Relaxed structures: Hf2ZrNbN4

Films of Hf2ZrNbN4 with (100) faces were cut to different thicknesses. Each has the bulk's composition, and bare surfaces. The in-plane lattice was held at the bulk's, and all atoms relaxed.

Hf2ZrNbN4 (I-4m2), relaxed in r2SCAN:
{"group": "I-4m2", "cell": {"a": 4.515, "c": 9.03}, "sites": [["Hf", "2b", 0, 0, 0.5], ["Hf", "2d", 0, 0.5, 0.75], ["N", "4e", 0, 0, 0.2532], ["N", "4f", 0, 0.5, 0.5051], ["Nb", "2c", 0, 0.5, 0.25], ["Zr", "2a", 0, 0, 0]]}

The (100) surface of Hf2ZrNbN4 (I-4m2), 4.5 Å film, relaxed in r2SCAN:
16
Lattice="9.0301 0 0 0 4.5153 0 0 0 15.2429" pbc="T T F"
N 6.814 2.258 6.251
Hf 6.804 0 6.533
N 8.986 0 6.473
Hf 0.008 2.258 6.55
Zr 4.549 2.258 6.539
N 4.549 0 6.566
N 2.23 2.258 6.55
Nb 2.181 0 6.725
Nb 6.696 2.258 8.517
Zr 0.034 0 8.704
Hf 4.523 0 8.693
N 6.745 0 8.693
N 0.034 2.258 8.677
Hf 2.289 2.258 8.71
N 4.471 2.258 8.77
N 2.299 0 8.992

The (100) surface of Hf2ZrNbN4 (I-4m2), 4.5 Å film, relaxed in PBEsol:
16
Lattice="8.9686 0 0 0 4.4858 0 0 0 15.2429" pbc="T T F"
N 6.756 2.243 6.309
N 4.505 0 6.528
Hf 6.742 0 6.536
N 8.951 0 6.475
N 2.216 2.243 6.535
Zr 4.471 2.243 6.546
Hf 0.018 2.243 6.562
Nb 2.216 0 6.711
Nb 6.701 2.243 8.532
Hf 4.502 0 8.681
N 6.7 0 8.707
Zr 8.955 0 8.697
N 0.02 2.243 8.715
Hf 2.257 2.243 8.707
N 4.467 2.243 8.768
N 2.272 0 8.934

The (100) surface of Hf2ZrNbN4 (I-4m2), 6.7 Å film, relaxed in r2SCAN:
24
Lattice="9.0301 0 0 0 4.5153 0 0 0 17.4857" pbc="T T F"
N 4.552 0 6.423
N 9.007 0 6.381
N 2.223 2.258 6.417
N 6.801 2.258 6.374
Hf 6.78 0 6.62
Hf 0.013 2.258 6.617
Zr 4.497 2.258 6.593
Nb 2.245 0 6.721
N 2.289 0 8.743
Hf 4.539 0 8.743
N 6.746 0 8.743
Zr 9.012 0 8.743
N 0.037 2.258 8.743
Hf 2.262 2.258 8.743
N 4.475 2.258 8.743
Nb 6.765 2.258 8.743
Nb 2.245 0 10.765
Hf 6.78 0 10.866
Hf 0.013 2.258 10.869
Zr 4.497 2.258 10.893
N 4.552 0 11.063
N 9.007 0 11.105
N 2.223 2.258 11.069
N 6.801 2.258 11.112

The (100) surface of Hf2ZrNbN4 (I-4m2), 6.7 Å film, relaxed in PBEsol:
24
Lattice="8.9686 0 0 0 4.4858 0 0 0 17.4857" pbc="T T F"
N 4.5 0 6.434
N 8.961 0 6.398
N 2.214 2.243 6.44
N 6.75 2.243 6.399
Hf 6.732 0 6.627
Hf 0.005 2.243 6.627
Zr 4.478 2.243 6.604
Nb 2.231 0 6.719
N 2.272 0 8.743
Hf 4.497 0 8.743
N 6.708 0 8.743
Zr 8.965 0 8.743
N 0.015 2.243 8.743
Hf 2.249 2.243 8.743
N 4.462 2.243 8.743
Nb 6.715 2.243 8.743
Nb 2.231 0 10.767
Hf 6.732 0 10.858
Hf 0.005 2.243 10.859
Zr 4.478 2.243 10.882
N 2.214 2.243 11.046
N 4.5 0 11.051
N 8.961 0 11.088
N 6.75 2.243 11.087

The (100) surface of Hf2ZrNbN4 (I-4m2), 9.0 Å film, relaxed in r2SCAN:
32
Lattice="9.0301 0 0 0 4.5153 0 0 0 19.7286" pbc="T T F"
N 6.801 2.258 6.255
N 4.561 0 6.436
N 8.992 0 6.361
N 2.221 2.258 6.39
Zr 4.503 2.258 6.532
Hf 6.786 0 6.56
Hf 0.011 2.258 6.562
Nb 2.216 0 6.656
Nb 6.744 2.258 8.576
Zr 0.021 0 8.707
Hf 4.509 0 8.724
N 6.751 0 8.744
N 0.046 2.258 8.725
Hf 2.275 2.258 8.678
N 4.468 2.258 8.719
N 2.303 0 8.85
N 6.818 2.258 10.879
N 4.561 0 11.003
N 8.983 0 11.009
N 2.236 2.258 10.985
Zr 4.536 2.258 11.022
Hf 9.024 2.258 11.005
Hf 6.79 0 11.051
Nb 2.229 0 11.152
Nb 6.731 2.258 13.072
Hf 4.526 0 13.167
Zr 9.018 0 13.197
Hf 2.271 2.258 13.169
N 6.736 0 13.339
N 0.046 2.258 13.292
N 4.477 2.258 13.367
N 2.286 0 13.473

The (100) surface of Hf2ZrNbN4 (I-4m2), 9.0 Å film, relaxed in PBEsol:
32
Lattice="8.9686 0 0 0 4.4858 0 0 0 19.7286" pbc="T T F"
N 6.751 2.243 6.337
N 8.95 0 6.397
N 2.214 2.243 6.434
N 4.509 0 6.456
Hf 6.733 0 6.587
Hf 0.017 2.243 6.59
Zr 4.46 2.243 6.566
Nb 2.225 0 6.678
Nb 6.714 2.243 8.633
Zr 0.017 0 8.737
N 6.706 0 8.735
N 0.026 2.243 8.723
Hf 2.251 2.243 8.726
N 4.459 2.243 8.723
N 2.273 0 8.825
Hf 4.475 0 8.753
N 6.758 2.243 10.903
N 4.51 0 11.006
Hf 6.735 0 11.003
N 8.944 0 11.006
N 2.222 2.243 10.993
Zr 4.501 2.243 10.991
Hf 8.959 2.243 10.976
Nb 2.23 0 11.096
Hf 4.501 0 13.139
Hf 2.249 2.243 13.142
Nb 6.709 2.243 13.05
Zr 8.945 0 13.163
N 6.699 0 13.294
N 0.024 2.243 13.273
N 4.466 2.243 13.332
N 2.267 0 13.392

The (100) surface of Hf2ZrNbN4 (I-4m2), 11.2 Å film, relaxed in r2SCAN:
40
Lattice="9.0301 0 0 0 4.5153 0 0 0 21.9715" pbc="T T F"
N 6.799 2.258 6.293
N 4.552 0 6.428
N 8.999 0 6.367
N 2.22 2.258 6.415
Hf 6.78 0 6.582
Hf 0.006 2.258 6.585
Zr 4.5 2.258 6.559
Nb 2.23 0 6.714
Nb 6.767 2.258 8.635
Hf 4.525 0 8.73
N 6.747 0 8.737
Zr 9.027 0 8.719
N 0.037 2.258 8.737
Hf 2.26 2.258 8.734
N 4.477 2.258 8.726
N 2.29 0 8.826
Nb 2.278 0 10.986
N 4.566 0 10.986
Hf 6.778 0 10.986
N 9.001 0 10.986
N 2.226 2.258 10.986
Zr 4.528 2.258 10.986
N 6.802 2.258 10.986
Hf 9.018 2.258 10.986
N 2.29 0 13.145
Hf 4.525 0 13.241
N 6.747 0 13.234
N 0.037 2.258 13.234
Hf 2.26 2.258 13.237
N 4.477 2.258 13.246
Zr 9.027 0 13.253
Nb 6.767 2.258 13.337
Nb 2.23 0 15.257
Hf 6.78 0 15.39
Hf 0.006 2.258 15.387
Zr 4.5 2.258 15.412
N 4.552 0 15.544
N 8.999 0 15.604
N 2.22 2.258 15.556
N 6.799 2.258 15.678

The (100) surface of Hf2ZrNbN4 (I-4m2), 11.2 Å film, relaxed in PBEsol:
40
Lattice="8.9686 0 0 0 4.4858 0 0 0 21.9715" pbc="T T F"
N 4.5 0 6.44
N 8.959 0 6.4
N 2.213 2.243 6.436
N 6.75 2.243 6.357
Hf 6.73 0 6.612
Hf 0.017 2.243 6.611
Zr 4.459 2.243 6.589
Nb 2.234 0 6.735
N 6.704 0 8.746
Zr 8.956 0 8.746
N 0.019 2.243 8.744
N 4.466 2.243 8.739
Nb 6.725 2.243 8.678
N 2.265 0 8.82
Hf 4.497 0 8.753
Hf 2.244 2.243 8.762
Nb 2.254 0 10.986
N 4.514 0 10.986
Hf 6.729 0 10.986
N 8.953 0 10.986
N 2.217 2.243 10.986
Zr 4.49 2.243 10.986
N 6.748 2.243 10.986
Hf 8.961 2.243 10.986
N 2.265 0 13.151
Hf 4.497 0 13.218
N 6.704 0 13.226
Zr 8.956 0 13.226
N 0.019 2.243 13.227
Hf 2.244 2.243 13.209
N 4.466 2.243 13.232
Nb 6.725 2.243 13.294
Nb 2.234 0 15.237
Hf 6.73 0 15.36
Hf 0.017 2.243 15.361
Zr 4.459 2.243 15.382
N 4.5 0 15.531
N 2.213 2.243 15.535
N 8.959 0 15.572
N 6.75 2.243 15.614
